Crystal record: MgLaCu2Ga2 (P-3m1)

The starting structure is a calculated one from the Alexandria database (agm004744231).

How was it computed?
Our DFT code relaxed the cell in r2SCAN, with our DFT code's soft PAW datasets, plane waves to 500 eV, Gaussian smearing of 0.1 eV. That geometry also served for the hybrid HSE06 (our DFT code). A copy was also relaxed with PBEsol (our DFT code) and the machine-learned potential MACE-MPA-0.

Computing times, on virtual CPUs of a shared AMD EPYC server
Method | k-points | One run
r2SCAN (our DFT code) | 10×10×5 | 27 s on 1 CPU
r2SCAN (GPAW) | 10×10×5 | not given
PBEsol (our DFT code) | 10×10×5 | 29 s on 1 CPU
r2SCAN+SOC (our DFT code) | 10×10×5 | 68 s on 1 CPU
HSE06 (our DFT code) | 10×10×5 | 35 s on 8 CPUs
HISS (our DFT code) | 10×10×5 | 83 s on 8 CPUs
MACE-MPA-0 | n/a | under 1 s on 1 CPU
One run is the wall time to compute the 6-atom cell from scratch, at fixed geometry with those k-points, plus any analysis of its bands, orbitals and charges, which differs between methods.

HSE06 tends to make a metal's bands too wide and its moments too large, so a GGA is often nearer to measurement. The density of states is a broadened average over interpolated bands, and can be 20% or more from the value at the Fermi level itself.

Where are the atoms?
The crystal is trigonal (P-3m1). Its primitive cell in extended XYZ format, in Å:
6
Lattice="2.1357 -3.6991 0 2.1357 3.6991 0 0 0 7.1512" pbc="T T T"
Mg 0 0 3.576
Cu 2.136 -1.233 2.328
Cu 2.136 1.233 4.823
Ga 2.136 -1.233 5.045
Ga 2.136 1.233 2.106
La 0 0 0

What does the calculation predict?
Property | r2SCAN | HSE06 | PBEsol | MACE-MPA-0
Formation energy (eV/atom) | −0.419 | n/a | −0.385 | −0.404
Volume per atom (Å³) | 18.83 | n/a | 18.38 | 19.35
Bulk modulus (GPa) | n/a | n/a | 84 | 63
Density of states at E_F (states/eV per atom) | 0.54 | 0.47 | 0.60 | n/a
Shear modulus (GPa) | n/a | n/a | 47 | 34
Debye temperature from elasticity (K) | n/a | n/a | 337 | 291
Highest phonon at Γ (cm⁻¹) | n/a | n/a | 259 | 231

It has no band gap in r2SCAN. It has none in HSE06 or HISS either.

What is known of its stability?
At 0 K, PBEsol finds no imaginary vibration at the zone centre.